Relaxed structures: AgAl4

In AgAl4, every Al atom was replaced by Ti or Sn. Each began in the structure of AgAl4, and the atoms and the lattice relaxed within its symmetry.

AgAl4 (I4/mmm), relaxed in vdW-DF3-opt1 (Quantum ESPRESSO):
{"group": "I4/mmm", "cell": {"a": 2.893, "c": 19.827}, "sites": [["Ag", "2a", 0, 0, 0], ["Al", "4e", 0, 0, 0.2001], ["Al", "4e", 0, 0, 0.4014]]}

AgAl4 (I4/mmm), relaxed in vdW-DF-cx (VASP):
{"group": "I4/mmm", "cell": {"a": 2.876, "c": 19.778}, "sites": [["Ag", "2a", 0, 0, 0], ["Al", "4e", 0, 0, 0.2002], ["Al", "4e", 0, 0, 0.4011]]}

AgAl4 (I4/mmm), relaxed in HISS (our DFT code) (doubtful: the k-mesh, or the interpolation on it, may be too coarse):
{"group": "I4/mmm", "cell": {"a": 2.848, "c": 20.236}, "sites": [["Ag", "2a", 0, 0, 0], ["Al", "4e", 0, 0, 0.1986], ["Al", "4e", 0, 0, 0.4001]]}

AgAl4 (I4/mmm), relaxed in HSE06 (our DFT code) (doubtful: the k-mesh, or the interpolation on it, may be too coarse):
{"group": "I4/mmm", "cell": {"a": 2.858, "c": 20.257}, "sites": [["Ag", "2a", 0, 0, 0], ["Al", "4e", 0, 0, 0.1984], ["Al", "4e", 0, 0, 0.4006]]}

AgTi4 (I4/mmm), relaxed in vdW-DF3-opt1 (Quantum ESPRESSO):
{"group": "I4/mmm", "cell": {"a": 2.87, "c": 20.159}, "sites": [["Ag", "2a", 0, 0, 0], ["Ti", "4e", 0, 0, 0.1994], ["Ti", "4e", 0, 0, 0.3976]]}

AgTi4 (I4/mmm), relaxed in vdW-DF-cx (VASP):
{"group": "I4/mmm", "cell": {"a": 2.869, "c": 20.183}, "sites": [["Ag", "2a", 0, 0, 0], ["Ti", "4e", 0, 0, 0.1993], ["Ti", "4e", 0, 0, 0.3979]]}

AgSn4 (I4/mmm), relaxed in PBEsol (our DFT code):
{"group": "I4/mmm", "cell": {"a": 3.243, "c": 23.135}, "sites": [["Ag", "2a", 0, 0, 0], ["Sn", "4e", 0, 0, 0.1973], ["Sn", "4e", 0, 0, 0.416]]}

AgSn4 (I4/mmm), relaxed in vdW-DF3-opt1 (Quantum ESPRESSO):
{"group": "I4/mmm", "cell": {"a": 3.287, "c": 23.18}, "sites": [["Ag", "2a", 0, 0, 0], ["Sn", "4e", 0, 0, 0.1975], ["Sn", "4e", 0, 0, 0.4164]]}

AgSn4 (I4/mmm), relaxed in vdW-DF-cx (VASP):
{"group": "I4/mmm", "cell": {"a": 3.249, "c": 23.262}, "sites": [["Ag", "2a", 0, 0, 0], ["Sn", "4e", 0, 0, 0.1971], ["Sn", "4e", 0, 0, 0.416]]}

AgSn4 (I4/mmm), relaxed in HISS (our DFT code):
{"group": "I4/mmm", "cell": {"a": 3.26, "c": 23.397}, "sites": [["Ag", "2a", 0, 0, 0], ["Sn", "4e", 0, 0, 0.198], ["Sn", "4e", 0, 0, 0.4136]]}

AgSn4 (I4/mmm), relaxed in HSE06 (our DFT code):
{"group": "I4/mmm", "cell": {"a": 3.296, "c": 23.008}, "sites": [["Ag", "2a", 0, 0, 0], ["Sn", "4e", 0, 0, 0.1967], ["Sn", "4e", 0, 0, 0.4128]]}

AgTi4 (I4/mmm), held on the lattice of AgAl4, relaxed in r2SCAN (our DFT code):
{"group": "I4/mmm", "cell": {"a": 2.857, "c": 19.804}, "sites": [["Ag", "2a", 0, 0, 0], ["Ti", "4e", 0, 0, 0.1989], ["Ti", "4e", 0, 0, 0.3983]]}

AgTi4 (I4/mmm), held on the lattice of AgAl4, relaxed in PBEsol (our DFT code):
{"group": "I4/mmm", "cell": {"a": 2.871, "c": 19.666}, "sites": [["Ag", "2a", 0, 0, 0], ["Ti", "4e", 0, 0, 0.1993], ["Ti", "4e", 0, 0, 0.398]]}

AgTi4 (I4/mmm), held on the lattice of AgAl4, relaxed in vdW-DF3-opt1 (Quantum ESPRESSO):
{"group": "I4/mmm", "cell": {"a": 2.893, "c": 19.827}, "sites": [["Ag", "2a", 0, 0, 0], ["Ti", "4e", 0, 0, 0.1993], ["Ti", "4e", 0, 0, 0.3976]]}

AgTi4 (I4/mmm), held on the lattice of AgAl4, relaxed in vdW-DF-cx (VASP):
{"group": "I4/mmm", "cell": {"a": 2.877, "c": 19.772}, "sites": [["Ag", "2a", 0, 0, 0], ["Ti", "4e", 0, 0, 0.1994], ["Ti", "4e", 0, 0, 0.3979]]}

AgTi4 (I4/mmm), held on the lattice of AgAl4, relaxed in HSE06 (our DFT code):
{"group": "I4/mmm", "cell": {"a": 2.858, "c": 20.256}, "sites": [["Ag", "2a", 0, 0, 0], ["Ti", "4e", 0, 0, 0.1969], ["Ti", "4e", 0, 0, 0.3975]]}
